Relaxed structures: LiNbO3

Hydrostatic pressure was applied to LiNbO3. The atoms and the lattice relaxed at each pressure.

LiNbO3 (R3c), at 1.5 GPa, relaxed in PBEsol (Quantum ESPRESSO):
{"group": "R3c", "cell": {"a": 5.11, "c": 13.78}, "sites": [["Li", "6a", 0, 0, 0.2181], ["Nb", "6a", 0, 0, 0.0008], ["O", "18b", 0.0114, 0.3776, 0.2697]]}

LiNbO3 (R3c), at 3 GPa, relaxed in PBEsol (Quantum ESPRESSO):
{"group": "R3c", "cell": {"a": 5.088, "c": 13.734}, "sites": [["Li", "6a", 0, 0, 0.2179], ["Nb", "6a", 0, 0, 0.0009], ["O", "18b", 0.0121, 0.3757, 0.2698]]}

LiNbO3 (R3c), at 6 GPa, relaxed in PBEsol (Quantum ESPRESSO):
{"group": "R3c", "cell": {"a": 5.047, "c": 13.651}, "sites": [["Li", "6a", 0, 0, 0.2171], ["Nb", "6a", 0, 0, 0.001], ["O", "18b", 0.0135, 0.3722, 0.27]]}
